Relaxed structures: Al

Films of Al with (0001) faces were cut to different thicknesses. Each has the bulk's composition, and bare surfaces. The in-plane lattice was held at the bulk's, and all atoms relaxed.

Al (P63/mmc), relaxed in SCAN (GPAW):
{"group": "P6_3/mmc", "cell": {"a": 2.816, "c": 9.46}, "sites": [["Al", "2a", 0, 0, 0], ["Al", "2c", "1/3", "2/3", 0.25]]}

The (0001) surface of Al (P63/mmc), 4.7 Å film, relaxed in PBE (our DFT code):
2
Lattice="2.8403 0 0 -1.4201 2.4597 0 0 0 15.3678" pbc="T T F"
Al 0 0 6.485
Al 0 1.64 8.882

The (0001) surface of Al (P63/mmc), 4.7 Å film, relaxed in PBEsol (VASP):
2
Lattice="2.8233 0 0 -1.4117 2.4451 0 0 0 15.3678" pbc="T T F"
Al 0 0 6.495
Al 0 1.63 8.873

The (0001) surface of Al (P63/mmc), 4.7 Å film, relaxed in SCAN (GPAW):
2
Lattice="2.8165 0 0 -1.4083 2.4392 0 0 0 15.3678" pbc="T T F"
Al 0 0 6.482
Al 0 1.626 8.886

The (0001) surface of Al (P63/mmc), 7.1 Å film, relaxed in PBE (our DFT code):
3
Lattice="2.8403 0 0 -1.4201 2.4597 0 0 0 17.7356" pbc="T T F"
Al 0 0 6.499
Al 0 1.64 8.868
Al 0 0 11.237

The (0001) surface of Al (P63/mmc), 7.1 Å film, relaxed in SCAN (GPAW):
3
Lattice="2.8165 0 0 -1.4083 2.4392 0 0 0 17.7356" pbc="T T F"
Al 0 0 6.511
Al 0 1.626 8.868
Al 0 0 11.224

The (0001) surface of Al (P63/mmc), 11.8 Å film, relaxed in PBE (our DFT code):
5
Lattice="2.8403 0 0 -1.4201 2.4597 0 0 0 22.4711" pbc="T T F"
Al 0 0 6.496
Al 0 1.64 8.875
Al 0 0 11.236
Al 1.42 0.82 13.596
Al 0 0 15.975

The (0001) surface of Al (P63/mmc), 11.8 Å film, relaxed in SCAN (GPAW):
5
Lattice="2.8165 0 0 -1.4083 2.4392 0 0 0 22.4711" pbc="T T F"
Al 0 0 6.405
Al 0 1.626 8.824
Al 0 0 11.236
Al 1.408 0.813 13.647
Al 0 0 16.066

The (0001) surface of Al (P63/mmc), 16.6 Å film, relaxed in PBE (our DFT code):
7
Lattice="2.8403 0 0 -1.4201 2.4597 0 0 0 27.2067" pbc="T T F"
Al 0 0 6.447
Al 0 1.64 8.85
Al 0 0 11.225
Al 1.42 0.82 13.603
Al 0 0 15.981
Al 0 1.64 18.356
Al 0 0 20.76

The (0001) surface of Al (P63/mmc), 16.6 Å film, relaxed in PBEsol (VASP):
7
Lattice="2.8233 0 0 -1.4117 2.4451 0 0 0 27.2067" pbc="T T F"
Al 0 0 6.491
Al 0 1.63 8.879
Al 0 0 11.24
Al 1.412 0.815 13.603
Al 0 0 15.967
Al 0 1.63 18.328
Al 0 0 20.716
